Y2Sn3Si (C2221)

Y2Sn3Si was built from YSi2 (I41/amd) by replacing 75% of the Si by Sn in an ordered pattern.

Our DFT code relaxed the cell in PBEsol, with our DFT code's soft PAW datasets, plane waves to 420 eV, Gaussian smearing of 0.1 eV. That geometry also served for r2SCAN (VASP). A copy was also relaxed with the hybrid HSE06 (our DFT code) and the machine-learned potential PET-OMAD-S.

Computing times, on virtual CPUs of a shared AMD EPYC server
Method | k-points | One run
PBEsol (our DFT code) | 7×6×7 | 2.3 min on 1 CPU
r2SCAN (VASP) | 7×6×7 | not given
HSE06 (our DFT code) | 7×6×7 | 1.6 min on 16 CPUs
HISS (our DFT code) | 7×6×7 | 1.7 min on 16 CPUs
PET-OMAD-S | n/a | under 1 s on 1 CPU
One run is the wall time to compute the 12-atom cell from scratch, at fixed geometry with those k-points, plus any analysis of its bands, orbitals and charges, which differs between methods.

A machine-learned potential finds that this structure, once disturbed, distorts and gains at least 95 meV per atom. HSE06 tends to make a metal's bands too wide and its moments too large, so a GGA is often nearer to measurement. The density of states is a broadened average over interpolated bands, and can be 20% or more from the value at the Fermi level itself.

data_Y2Sn3Si
_symmetry_space_group_name_H-M 'C2221'
_symmetry_Int_Tables_number 20
_cell_length_a 5.763
_cell_length_b 18.196
_cell_length_c 5.81
_cell_angle_alpha 90
_cell_angle_beta 90
_cell_angle_gamma 90
loop_
_atom_site_label
_atom_site_fract_x
_atom_site_fract_y
_atom_site_fract_z
Sn1 0 0.6598 0.25
Si1 0 0.1983 0.75
Sn2 0.1992 0.9178 0.0326
Y1 0.7114 0 0
Y2 0 0.2507 0.25

At 0 K, PBEsol finds it unstable against strain.

Property | Method and value
Formation energy (eV/atom) | PBEsol gives −0.417, HSE06 gives −0.378, PET-OMAD-S gives −0.432
Volume per atom (Å³) | PBEsol gives 25.39, HSE06 gives 26.08, PET-OMAD-S gives 25.33
Density of states within 0.4 eV of E_F (states/eV per atom) | PBEsol gives 0.45, HSE06 gives 0.37, r2SCAN gives 0.41

It has no band gap in PBEsol, and the states at the Fermi level are mainly Y d and Sn p. It has none in HSE06 or HISS either.